Relaxed structures: PdAuSn2

Films of PdAuSn2 with (11-20) faces were cut to different thicknesses. Each has the bulk's composition, and bare surfaces. The in-plane lattice was held at the bulk's, and all atoms relaxed.

PdAuSn2 (P-3m1), relaxed in PBEsol (GPAW):
{"group": "P-3m1", "cell": {"a": 4.151, "c": 5.609}, "sites": [["Au", "1b", 0, 0, 0.5], ["Pd", "1a", 0, 0, 0], ["Sn", "2d", "1/3", "2/3", 0.2348]]}

The (11-20) surface of PdAuSn2 (P-3m1), 4.2 Å film, relaxed in PBEsol (GPAW):
8
Lattice="5.6086 0 0 0 7.1899 0 0 0 15.0754" pbc="T T F"
Sn 4.292 1.797 6.077
Sn 1.317 5.393 6.077
Pd 0 0 7.538
Au 2.804 0 7.538
Pd 0 3.595 7.537
Au 2.804 3.595 7.537
Sn 1.317 1.798 8.999
Sn 4.292 5.392 8.999

The (11-20) surface of PdAuSn2 (P-3m1), 6.2 Å film, relaxed in PBEsol (GPAW):
12
Lattice="5.6086 0 0 0 7.1899 0 0 0 17.1508" pbc="T T F"
Sn 4.285 1.263 6.553
Pd 0 3.595 6.632
Sn 1.323 5.926 6.553
Au 2.804 3.595 6.695
Pd 0 0 8.575
Au 2.804 0 8.575
Sn 1.253 2.324 8.575
Sn 4.356 4.866 8.575
Pd 0 3.595 10.519
Au 2.804 3.595 10.456
Sn 4.285 1.263 10.598
Sn 1.323 5.926 10.598

The (11-20) surface of PdAuSn2 (P-3m1), 8.3 Å film, relaxed in PBEsol (GPAW):
16
Lattice="5.6086 0 0 0 7.1899 0 0 0 19.2262" pbc="T T F"
Sn 4.271 1.239 6.51
Sn 1.337 5.951 6.51
Pd 0 3.595 6.623
Au 2.804 3.595 6.619
Pd 0 0 8.557
Au 2.804 0 8.583
Sn 1.296 2.374 8.57
Sn 4.313 4.816 8.57
Au 2.804 3.595 10.643
Sn 4.313 1.221 10.657
Pd 0 3.595 10.669
Sn 1.296 5.969 10.657
Pd 0 0 12.603
Au 2.804 0 12.608
Sn 1.337 2.356 12.716
Sn 4.271 4.834 12.716
